Relaxed structures: AgZn7Ga4

In AgZn7Ga4, one Ag atom in 4 was replaced by Li or Mg. All runs used one cell of 48 atoms, in which the atoms and the lattice relaxed.

AgZn7Ga4 (P-3m1), relaxed in r2SCAN:
{"group": "P-3m1", "cell": {"a": 2.899, "c": 25.765}, "sites": [["Ag", "1a", 0, 0, 0], ["Ga", "2d", "1/3", "2/3", 0.1679], ["Ga", "2d", "1/3", "2/3", 0.4155], ["Zn", "1b", 0, 0, 0.5], ["Zn", "2c", 0, 0, 0.2516], ["Zn", "2d", "1/3", "2/3", 0.6689], ["Zn", "2d", "1/3", "2/3", 0.9155]]}

AgZn7Ga4 (P-3m1), relaxed in PBEsol:
{"group": "P-3m1", "cell": {"a": 2.881, "c": 25.747}, "sites": [["Ag", "1a", 0, 0, 0], ["Ga", "2d", "1/3", "2/3", 0.1673], ["Ga", "2d", "1/3", "2/3", 0.4153], ["Zn", "1b", 0, 0, 0.5], ["Zn", "2c", 0, 0, 0.2514], ["Zn", "2d", "1/3", "2/3", 0.6692], ["Zn", "2d", "1/3", "2/3", 0.9164]]}

AgZn7Ga4 (P-3m1), relaxed in r2SCAN+SOC:
{"group": "P-3m1", "cell": {"a": 2.899, "c": 25.756}, "sites": [["Ag", "1a", 0, 0, 0], ["Ga", "2d", "1/3", "2/3", 0.168], ["Ga", "2d", "1/3", "2/3", 0.4156], ["Zn", "1b", 0, 0, 0.5], ["Zn", "2c", 0, 0, 0.2518], ["Zn", "2d", "1/3", "2/3", 0.6687], ["Zn", "2d", "1/3", "2/3", 0.9156]]}

AgZn7Ga4 (P-3m1), relaxed in HSE06:
{"group": "P-3m1", "cell": {"a": 2.937, "c": 26.233}, "sites": [["Ag", "1a", 0, 0, 0], ["Ga", "2d", "1/3", "2/3", 0.1672], ["Ga", "2d", "1/3", "2/3", 0.4156], ["Zn", "1b", 0, 0, 0.5], ["Zn", "2c", 0, 0, 0.2511], ["Zn", "2d", "1/3", "2/3", 0.6688], ["Zn", "2d", "1/3", "2/3", 0.9163]]}

Li substituting for Ag in AgZn7Ga4 (P-3m1), 1 in 4, relaxed in r2SCAN:
{"group": "P-3m1", "cell": {"a": 5.78, "c": 25.795}, "sites": [["Ag", "3e", 0, 0.5, 0], ["Ga", "2d", "1/3", "2/3", 0.1669], ["Ga", "2d", "1/3", "2/3", 0.4157], ["Ga", "6i", 0.1669, 0.3338, 0.8321], ["Ga", "6i", 0.1669, 0.3338, 0.5845], ["Li", "1a", 0, 0, 0], ["Zn", "1b", 0, 0, 0.5], ["Zn", "2c", 0, 0, 0.2519], ["Zn", "2d", "1/3", "2/3", 0.669], ["Zn", "2d", "1/3", "2/3", 0.9165], ["Zn", "3f", 0, 0.5, 0.5], ["Zn", "6i", 0.0014, 0.5007, 0.2516], ["Zn", "6i", 0.1642, 0.3285, 0.0838], ["Zn", "6i", 0.1665, 0.333, 0.3313]]}

Li substituting for Ag in AgZn7Ga4 (P-3m1), 1 in 4, relaxed in PBEsol:
{"group": "P-3m1", "cell": {"a": 5.742, "c": 25.807}, "sites": [["Ag", "3e", 0, 0.5, 0], ["Ga", "2d", "1/3", "2/3", 0.1663], ["Ga", "2d", "1/3", "2/3", 0.4155], ["Ga", "6i", 0.1668, 0.3336, 0.5847], ["Ga", "6i", 0.1668, 0.3337, 0.8327], ["Li", "1a", 0, 0, 0], ["Zn", "1b", 0, 0, 0.5], ["Zn", "2c", 0, 0, 0.2517], ["Zn", "2d", "1/3", "2/3", 0.6694], ["Zn", "2d", "1/3", "2/3", 0.9173], ["Zn", "3f", 0, 0.5, 0.5], ["Zn", "6i", 0.0015, 0.5007, 0.2514], ["Zn", "6i", 0.1643, 0.3285, 0.0829], ["Zn", "6i", 0.1665, 0.3329, 0.3309]]}

Li substituting for Ag in AgZn7Ga4 (P-3m1), 1 in 4, relaxed in r2SCAN+SOC:
{"group": "P-3m1", "cell": {"a": 5.78, "c": 25.784}, "sites": [["Ag", "3e", 0, 0.5, 0], ["Ga", "2d", "1/3", "2/3", 0.1669], ["Ga", "2d", "1/3", "2/3", 0.4157], ["Ga", "6i", 0.1669, 0.3337, 0.8321], ["Ga", "6i", 0.1669, 0.3338, 0.5844], ["Li", "1a", 0, 0, 0], ["Zn", "1b", 0, 0, 0.5], ["Zn", "2c", 0, 0, 0.2518], ["Zn", "2d", "1/3", "2/3", 0.669], ["Zn", "2d", "1/3", "2/3", 0.9165], ["Zn", "3f", 0, 0.5, 0.5], ["Zn", "6i", 0.0015, 0.5007, 0.2516], ["Zn", "6i", 0.1641, 0.3281, 0.0838], ["Zn", "6i", 0.1664, 0.3328, 0.3313]]}

Li substituting for Ag in AgZn7Ga4 (P-3m1), 1 in 4, relaxed in HSE06:
{"group": "P-3m1", "cell": {"a": 5.854, "c": 26.297}, "sites": [["Ag", "3e", 0, 0.5, 0], ["Ga", "2d", "1/3", "2/3", 0.1665], ["Ga", "2d", "1/3", "2/3", 0.4157], ["Ga", "6i", 0.1668, 0.3336, 0.5844], ["Ga", "6i", 0.1669, 0.3338, 0.8328], ["Li", "1a", 0, 0, 0], ["Zn", "1b", 0, 0, 0.5], ["Zn", "2c", 0, 0, 0.2514], ["Zn", "2d", "1/3", "2/3", 0.6688], ["Zn", "2d", "1/3", "2/3", 0.9173], ["Zn", "3f", 0, 0.5, 0.5], ["Zn", "6i", 0.0011, 0.5005, 0.2511], ["Zn", "6i", 0.165, 0.33, 0.0832], ["Zn", "6i", 0.1664, 0.3327, 0.3314]]}

Mg substituting for Ag in AgZn7Ga4 (P-3m1), 1 in 4, relaxed in r2SCAN:
{"group": "P-3m1", "cell": {"a": 5.81, "c": 25.747}, "sites": [["Ag", "3e", 0, 0.5, 0], ["Ga", "2d", "1/3", "2/3", 0.1697], ["Ga", "2d", "1/3", "2/3", 0.416], ["Ga", "6i", 0.1667, 0.3335, 0.5842], ["Ga", "6i", 0.1669, 0.3338, 0.8312], ["Mg", "1a", 0, 0, 0], ["Zn", "1b", 0, 0, 0.5], ["Zn", "2c", 0, 0, 0.2526], ["Zn", "2d", "1/3", "2/3", 0.6682], ["Zn", "2d", "1/3", "2/3", 0.9157], ["Zn", "3f", 0, 0.5, 0.5], ["Zn", "6i", 0.0007, 0.5004, 0.7473], ["Zn", "6i", 0.1666, 0.3333, 0.3317], ["Zn", "6i", 0.1697, 0.3393, 0.0863]]}

Mg substituting for Ag in AgZn7Ga4 (P-3m1), 1 in 4, relaxed in PBEsol:
{"group": "P-3m1", "cell": {"a": 5.772, "c": 25.751}, "sites": [["Ag", "3e", 0, 0.5, 0], ["Ga", "2d", "1/3", "2/3", 0.1694], ["Ga", "2d", "1/3", "2/3", 0.4157], ["Ga", "6i", 0.1666, 0.3333, 0.5844], ["Ga", "6i", 0.1669, 0.3338, 0.8318], ["Mg", "1a", 0, 0, 0], ["Zn", "1b", 0, 0, 0.5], ["Zn", "2c", 0, 0, 0.2522], ["Zn", "2d", "1/3", "2/3", 0.6685], ["Zn", "2d", "1/3", "2/3", 0.9165], ["Zn", "3f", 0, 0.5, 0.5], ["Zn", "6i", 0.001, 0.5005, 0.7476], ["Zn", "6i", 0.1666, 0.3332, 0.3313], ["Zn", "6i", 0.1702, 0.3404, 0.0857]]}

Mg substituting for Ag in AgZn7Ga4 (P-3m1), 1 in 4, relaxed in r2SCAN+SOC:
{"group": "P-3m1", "cell": {"a": 5.81, "c": 25.735}, "sites": [["Ag", "3e", 0, 0.5, 0], ["Ga", "2d", "1/3", "2/3", 0.1696], ["Ga", "2d", "1/3", "2/3", 0.416], ["Ga", "6i", 0.1667, 0.3335, 0.5842], ["Ga", "6i", 0.1669, 0.3337, 0.8313], ["Mg", "1a", 0, 0, 0], ["Zn", "1b", 0, 0, 0.5], ["Zn", "2c", 0, 0, 0.2525], ["Zn", "2d", "1/3", "2/3", 0.6682], ["Zn", "2d", "1/3", "2/3", 0.9158], ["Zn", "3f", 0, 0.5, 0.5], ["Zn", "6i", 0.0008, 0.5004, 0.7474], ["Zn", "6i", 0.1667, 0.3333, 0.3317], ["Zn", "6i", 0.1697, 0.3394, 0.0862]]}

Mg substituting for Ag in AgZn7Ga4 (P-3m1), 1 in 4, relaxed in HSE06:
{"group": "P-3m1", "cell": {"a": 5.884, "c": 26.237}, "sites": [["Ag", "3e", 0, 0.5, 0], ["Ga", "2d", "1/3", "2/3", 0.1691], ["Ga", "2d", "1/3", "2/3", 0.4159], ["Ga", "6i", 0.1667, 0.3334, 0.5842], ["Ga", "6i", 0.167, 0.334, 0.832], ["Mg", "1a", 0, 0, 0], ["Zn", "1b", 0, 0, 0.5], ["Zn", "2c", 0, 0, 0.2518], ["Zn", "2d", "1/3", "2/3", 0.6682], ["Zn", "2d", "1/3", "2/3", 0.9165], ["Zn", "3f", 0, 0.5, 0.5], ["Zn", "6i", 0.0005, 0.5002, 0.748], ["Zn", "6i", 0.1666, 0.3331, 0.3317], ["Zn", "6i", 0.1698, 0.3397, 0.0857]]}
